Relaxed structures: CoSb2

Films of CoSb2 with (001) faces were cut to different thicknesses. Each has the bulk's composition, and bare surfaces. The in-plane lattice was held at the bulk's, and all atoms relaxed.

The (001) surface of CoSb2 (P21/c), 5.8 Å film, relaxed in PBE (VASP):
12
Lattice="6.5307 0 0 0 6.4111 0 0 0 17.321" pbc="T T F"
Sb 3.77 4.199 6.909
Sb 0.505 5.418 6.909
Sb 4.965 1.009 7.506
Sb 1.7 2.197 7.506
Co 5.973 3.314 7.525
Co 2.707 6.302 7.525
Co 4.377 0.109 9.796
Co 1.111 3.097 9.796
Sb 5.384 4.214 9.815
Sb 2.119 5.403 9.815
Sb 0.048 0.993 10.412
Sb 3.314 2.212 10.412

The (001) surface of CoSb2 (P21/c), 8.8 Å film, relaxed in PBE (VASP):
18
Lattice="6.5307 0 0 0 6.4111 0 0 0 20.2451" pbc="T T F"
Sb 4.009 4.158 6.761
Sb 0.744 5.452 6.761
Co 6.234 3.275 7.534
Co 2.969 6.335 7.534
Sb 5.245 0.925 7.676
Sb 1.98 2.274 7.676
Sb 5.401 4.17 9.645
Sb 2.136 5.44 9.645
Co 1.162 3.202 10.122
Co 4.427 6.408 10.123
Sb 0.188 0.965 10.6
Sb 3.454 2.235 10.6
Sb 0.345 4.131 12.569
Sb 3.61 5.479 12.569
Co 5.886 0.07 12.711
Co 2.621 3.13 12.711
Sb 1.58 0.953 13.484
Sb 4.846 2.246 13.484

The (001) surface of CoSb2 (P21/c), 11.7 Å film, relaxed in PBE (VASP):
24
Lattice="6.5307 0 0 0 6.4111 0 0 0 23.1692" pbc="T T F"
Sb 3.811 4.17 6.767
Sb 0.546 5.447 6.769
Co 6.039 3.274 7.459
Co 2.774 6.343 7.46
Sb 5.039 0.956 7.665
Sb 1.773 2.25 7.665
Sb 5.255 4.163 9.604
Sb 1.99 5.453 9.605
Co 4.279 0.033 10
Co 1.014 3.173 10.001
Sb 0.053 0.902 10.73
Sb 3.319 2.303 10.73
Sb 0.776 4.108 12.44
Sb 4.042 5.509 12.44
Co 3.082 3.239 13.168
Co 6.347 6.378 13.169
Sb 2.105 0.958 13.564
Sb 5.371 2.248 13.565
Sb 2.322 4.161 15.504
Sb 5.587 5.455 15.504
Co 1.321 0.068 15.709
Co 4.587 3.137 15.71
Sb 3.549 0.964 16.4
Sb 0.284 2.241 16.402
